Computed properties of Hf2S3Te (Ima2)

This crystal was built from Sn2S3Te (Ima2; itself made from SnS2 by substitution) by replacing Sn by Hf.

How was it computed?
Structure relaxed by PBE in the program GPAW. Also run on that structure: the hybrid HSE06 (VASP) and r2SCAN (VASP). Relaxed separately: the machine-learned potential MACE-MPA-0.

Computing times, on virtual CPUs of a shared server
Method | k-points | One run
PBE (GPAW) | 5×5×5 | 4.3 min on 8 CPUs
r2SCAN (VASP) | 5×5×5 | not given
HSE06 (VASP) | 3×3×3 | not given
MACE-MPA-0 | n/a | under 1 s on 1 CPU
One run is the wall time to compute the 12-atom cell from scratch, at fixed geometry with those k-points, plus any analysis of its bands, orbitals and charges, which differs between methods.

Spin-orbit coupling is left out of the properties listed below, though the crystal holds Te. The formation energy's elemental references include the S8 molecule.

What does the calculation predict?
Property | Method and value
Band gap (eV) | PBE gives 0.04, HSE06 gives 0.44, r2SCAN gives 0.20
Formation energy (eV/atom) | PBE gives −1.373, MACE-MPA-0 gives −1.380
Volume per atom (Å³) | PBE gives 25.34, MACE-MPA-0 gives 25.37
Bulk modulus (GPa) | MACE-MPA-0 gives 36

The PBE gap is so narrow that the bands may be crossed or inverted.

What is known of its stability?
At 0 K, MACE-MPA-0 finds no imaginary vibration at the zone centre.

Where are the atoms?
The crystal is orthorhombic (Ima2). Its primitive cell in extended XYZ format, in Å:
12
Lattice="-3.8489 -5.3128 -3.7175 3.8489 5.3128 -3.7175 3.8489 -5.3128 3.7175" pbc="T T T"
S 1.924 -5.26 -3.657
S 0.159 -2.756 -1.903
S 3.69 -2.756 -1.903
S -1.924 -5.366 -3.657
S -0.159 -7.87 -1.903
S 0.159 -2.557 -5.62
Hf 1.924 -2.597 -0.037
Hf 1.924 -2.715 -3.754
Hf 0 0 -5.694
Hf 0 -5.313 -1.976
Te 1.924 -5.513 0.182
Te 1.924 0.201 -3.536